Relaxed structures: Ba2Pt6GaAs

Films of Ba2Pt6GaAs with (11-20) faces were cut to different thicknesses. Each has the bulk's composition, and bare surfaces. Indices refer to the conventional cell of the ordered crystal (R-3m). The in-plane lattice was held at the bulk's, and all atoms relaxed.

Ba2Pt6GaAs (R-3m), relaxed in PBEsol:
{"group": "R-3m", "cell": {"a": 6.675, "c": 16.661}, "sites": [["As", "3b", 0, 0, 0.5], ["Ba", "6c", 0, 0, 0.2912], ["Ga", "3a", 0, 0, 0], ["Pt", "18h", 0.066, 0.533, 0.7863]]}

The (11-20) surface of Ba2Pt6GaAs (R-3m), 6.7 Å film, relaxed in r2SCAN:
20
Lattice="9.5676 -0.0629 0 -0.1647 6.8372 0 0 0 19.0142" pbc="T T F"
Pt 5.215 1.179 6.696
Pt 4.188 5.595 6.696
As -0.082 3.419 7.69
Ba 2.122 0.622 7.815
Ga 4.701 3.387 7.837
Ba 7.281 6.152 7.815
Pt 7.092 2.743 7.958
Pt 2.311 4.032 7.958
Pt 5.227 1.292 9.301
Pt 4.176 5.482 9.301
Pt 9.042 2.032 9.713
Pt 0.361 4.742 9.713
Pt 7.177 0.582 11.057
Pt 2.226 6.193 11.057
Ga 0 0 11.177
Ba 2.579 2.765 11.199
Ba 6.824 4.009 11.199
As 4.784 -0.031 11.324
Pt 9.054 2.145 12.319
Pt 0.349 4.63 12.319

The (11-20) surface of Ba2Pt6GaAs (R-3m), 6.7 Å film, relaxed in PBEsol:
20
Lattice="9.5001 -0.0007 0 -0.1197 6.7589 0 0 0 19.0142" pbc="T T F"
Pt 5.2 1.193 6.696
Pt 4.181 5.565 6.696
As -0.06 3.379 7.693
Ga 4.69 3.379 7.816
Ba 2.12 0.635 7.855
Ba 7.261 6.124 7.855
Pt 7.075 2.729 7.954
Pt 2.306 4.029 7.954
Pt 5.196 1.31 9.295
Pt 4.185 5.449 9.295
Pt 8.995 2.069 9.719
Pt 0.386 4.689 9.719
Pt 7.115 0.649 11.06
Pt 2.265 6.109 11.06
Ga 0 0 11.198
Ba 2.571 2.745 11.159
Ba 6.81 4.014 11.159
As 4.75 0 11.321
Pt 8.99 2.186 12.318
Pt 0.39 4.573 12.318

The (11-20) surface of Ba2Pt6GaAs (R-3m), 10.0 Å film, relaxed in r2SCAN:
30
Lattice="9.5676 -0.0629 0 -0.1647 6.8372 0 0 0 22.352" pbc="T T F"
Pt 5.216 1.181 6.616
Pt 4.187 5.593 6.616
Ga 4.701 3.387 7.717
Ba 2.135 0.649 7.792
As -0.082 3.419 7.789
Ba 7.268 6.125 7.792
Pt 7.12 2.755 7.956
Pt 2.283 4.019 7.956
Pt 5.298 1.288 9.204
Pt 4.105 5.487 9.204
Pt 9.049 2.003 9.809
Pt 0.354 4.771 9.809
Ga 0 0 11.176
As 4.784 -0.031 11.176
Pt 7.155 0.663 11.176
Ba 2.683 2.862 11.176
Ba 6.72 3.912 11.176
Pt 2.248 6.111 11.176
Pt 9.049 2.003 12.543
Pt 0.354 4.771 12.543
Pt 5.298 1.288 13.148
Pt 4.105 5.487 13.148
Pt 7.12 2.755 14.396
Pt 2.283 4.019 14.396
Ba 2.135 0.649 14.56
As -0.082 3.419 14.563
Ga 4.701 3.387 14.635
Ba 7.268 6.125 14.56
Pt 5.216 1.181 15.736
Pt 4.187 5.593 15.736

The (11-20) surface of Ba2Pt6GaAs (R-3m), 10.0 Å film, relaxed in PBEsol:
30
Lattice="9.5001 -0.0007 0 -0.1197 6.7589 0 0 0 22.352" pbc="T T F"
Pt 5.206 1.19 6.628
Pt 4.174 5.568 6.628
Ga 4.69 3.379 7.708
Ba 2.127 0.669 7.835
As -0.06 3.379 7.783
Ba 7.254 6.089 7.835
Pt 7.1 2.743 7.963
Pt 2.281 4.015 7.963
Pt 5.274 1.304 9.209
Pt 4.107 5.455 9.209
Pt 8.994 2.06 9.82
Pt 0.386 4.698 9.82
Ga 0 0 11.176
As 4.75 0 11.176
Pt 7.104 0.728 11.176
Ba 2.696 2.846 11.176
Ba 6.684 3.912 11.176
Pt 2.276 6.03 11.176
Pt 8.994 2.06 12.532
Pt 0.386 4.698 12.532
Pt 5.274 1.304 13.143
Pt 4.107 5.455 13.143
Pt 7.1 2.743 14.389
Pt 2.281 4.015 14.389
Ba 2.127 0.669 14.517
Ba 7.254 6.089 14.517
As -0.06 3.379 14.569
Ga 4.69 3.379 14.644
Pt 5.206 1.19 15.724
Pt 4.174 5.568 15.724

The (11-20) surface of Ba2Pt6GaAs (R-3m), 13.4 Å film, relaxed in r2SCAN:
40
Lattice="9.5676 -0.0629 0 -0.1647 6.8372 0 0 0 25.6897" pbc="T T F"
Pt 5.219 1.181 6.643
Pt 4.184 5.594 6.643
Ba 2.149 0.652 7.791
As -0.082 3.419 7.764
Ga 4.701 3.387 7.772
Ba 7.253 6.122 7.791
Pt 7.123 2.737 7.95
Pt 2.28 4.038 7.95
Pt 5.263 1.309 9.239
Pt 4.139 5.465 9.239
Pt 9.054 2.007 9.78
Pt 0.349 4.767 9.78
Ga 0 0 11.129
As 4.784 -0.031 11.208
Pt 7.151 0.635 11.18
Ba 2.706 2.865 11.177
Ba 6.697 3.909 11.177
Pt 2.251 6.139 11.18
Pt 9.016 2.022 12.481
Pt 0.387 4.752 12.481
Pt 5.253 1.302 13.209
Pt 4.15 5.472 13.209
Ba 1.996 0.522 14.513
Pt 7.118 2.689 14.51
As -0.082 3.419 14.482
Pt 2.285 4.085 14.51
Ba 7.407 6.253 14.513
Ga 4.701 3.387 14.561
Pt 5.215 1.317 15.91
Pt 4.188 5.457 15.91
Pt 9.006 2.015 16.451
Pt 0.397 4.759 16.451
Pt 7.146 0.588 17.74
Pt 2.257 6.187 17.74
Ga 0 0 17.917
As 4.784 -0.031 17.926
Ba 2.552 2.735 17.899
Ba 6.851 4.039 17.899
Pt 9.05 2.144 19.047
Pt 0.353 4.631 19.047

The (11-20) surface of Ba2Pt6GaAs (R-3m), 13.4 Å film, relaxed in PBEsol:
40
Lattice="9.5001 -0.0007 0 -0.1197 6.7589 0 0 0 25.6897" pbc="T T F"
Pt 5.206 1.191 6.661
Pt 4.174 5.567 6.661
Ba 2.141 0.669 7.842
As -0.06 3.379 7.766
Ga 4.69 3.379 7.765
Ba 7.24 6.089 7.842
Pt 7.105 2.727 7.958
Pt 2.275 4.031 7.958
Pt 5.247 1.328 9.248
Pt 4.134 5.43 9.248
Pt 8.997 2.065 9.804
Pt 0.383 4.693 9.804
Ga 0 0 11.147
As 4.75 0 11.202
Pt 7.098 0.702 11.185
Ba 2.716 2.841 11.183
Ba 6.664 3.917 11.183
Pt 2.282 6.057 11.185
Pt 8.948 2.078 12.486
Pt 0.432 4.681 12.486
Pt 5.242 1.301 13.203
Pt 4.138 5.457 13.203
Ba 1.974 0.538 14.507
Pt 7.092 2.677 14.505
As -0.06 3.379 14.487
Ga 4.69 3.379 14.543
Pt 2.288 4.081 14.505
Ba 7.406 6.22 14.507
Pt 5.193 1.313 15.886
Pt 4.187 5.445 15.886
Pt 8.944 2.05 16.441
Pt 0.437 4.708 16.441
Pt 7.085 0.652 17.732
Pt 2.295 6.106 17.732
Ba 2.549 2.71 17.847
Ba 6.831 4.048 17.847
Ga 0 0 17.925
As 4.75 0 17.924
Pt 8.984 2.187 19.029
Pt 0.396 4.571 19.029
